Computed properties of LaYP2 (R-3m)

The starting structure is a calculated one from the Alexandria database (agm003192616).

How was it computed?
The geometry is from r2SCAN (our DFT code, 500 eV cutoff) under symmetry constraints. Values from PBEsol (our DFT code) and the machine-learned potential MACE-MPA-0 follow a separate relaxation.

Computing times, on virtual CPUs of a shared AMD EPYC server
Method | k-points | One run
r2SCAN (our DFT code) | 11×11×11 | 39 s on 1 CPU
r2SCAN (VASP) | 11×11×11 | not given
PBEsol (our DFT code) | 11×11×11 | 28 s on 1 CPU
MS-PBEl (VASP) | 11×11×11 | not given
r2SCAN+SOC (our DFT code) | 11×11×11 | 2 min on 1 CPU
HSE06 (our DFT code) | 10×10×10 | 35 s on 8 CPUs
MACE-MPA-0 | n/a | under 1 s on 1 CPU
One run is the wall time to compute the 4-atom cell from scratch, at fixed geometry with those k-points, plus any analysis of its bands, orbitals and charges, which differs between methods.

The formation energy's elemental references include orthorhombic P. The density of states is a broadened average over interpolated bands, and can be 20% or more from the value at the Fermi level itself.

Where are the atoms?
data_LaYP2
_symmetry_space_group_name_H-M 'R-3m'
_symmetry_Int_Tables_number 166
_cell_length_a 4.156
_cell_length_b 4.156
_cell_length_c 20.359
_cell_angle_alpha 90
_cell_angle_beta 90
_cell_angle_gamma 120
loop_
_atom_site_label
_atom_site_fract_x
_atom_site_fract_y
_atom_site_fract_z
P1 0 0 0.2454
Y1 0 0 0.5
La1 0 0 0

What does the calculation predict?
Property | r2SCAN | PBEsol | MACE-MPA-0
Formation energy (eV/atom) | −1.844 | −1.612 | −1.607
Volume per atom (Å³) | 25.38 | 24.28 | 25.11
Bulk modulus (GPa) | n/a | 84 | 77
Density of states at E_F (states/eV per atom) | 0.06 | 0.12 | n/a
Shear modulus (GPa) | n/a | 52 | 52
Debye temperature from elasticity (K) | n/a | 370 | 372
Highest phonon at Γ (cm⁻¹) | n/a | 289 | 284

It has no band gap in r2SCAN. It has none in HSE06 either.

What is known of its stability?
At 0 K, PBEsol finds no imaginary vibration at the zone centre.